Relaxed structures: VPt3

In VPt3, every V atom was replaced by Mn or Fe. Each began in the structure of VPt3, and the atoms and the lattice relaxed within its symmetry.

VPt3 (Pm-3m), spin-polarized, relaxed in AM05 (Quantum ESPRESSO):
{"group": "Pm-3m", "cell": {"a": 3.859}, "sites": [["Pt", "3c", 0, 0.5, 0.5], ["V", "1a", 0, 0, 0]]}

MnPt3 (Pm-3m), spin-polarized, relaxed in AM05 (Quantum ESPRESSO):
{"group": "Pm-3m", "cell": {"a": 3.862}, "sites": [["Mn", "1a", 0, 0, 0], ["Pt", "3c", 0, 0.5, 0.5]]}

FePt3 (Pm-3m), spin-polarized, not the ground state, relaxed in AM05 (Quantum ESPRESSO):
{"group": "Pm-3m", "cell": {"a": 3.848}, "sites": [["Fe", "1a", 0, 0, 0], ["Pt", "3c", 0, 0.5, 0.5]]}

FePt3 (Pm-3m), held on the lattice of VPt3, spin-polarized, relaxed in PBEsol (VASP):
{"group": "Pm-3m", "cell": {"a": 3.868}, "sites": [["Fe", "1a", 0, 0, 0], ["Pt", "3c", 0, 0.5, 0.5]]}

FePt3 (Pm-3m), held on the lattice of VPt3, spin-polarized, relaxed in AM05 (Quantum ESPRESSO):
{"group": "Pm-3m", "cell": {"a": 3.859}, "sites": [["Fe", "1a", 0, 0, 0], ["Pt", "3c", 0, 0.5, 0.5]]}

FePt3 (Pm-3m), held on the lattice of VPt3, spin-polarized, relaxed in r2SCAN (VASP):
{"group": "Pm-3m", "cell": {"a": 3.902}, "sites": [["Fe", "1a", 0, 0, 0], ["Pt", "3c", 0, 0.5, 0.5]]}
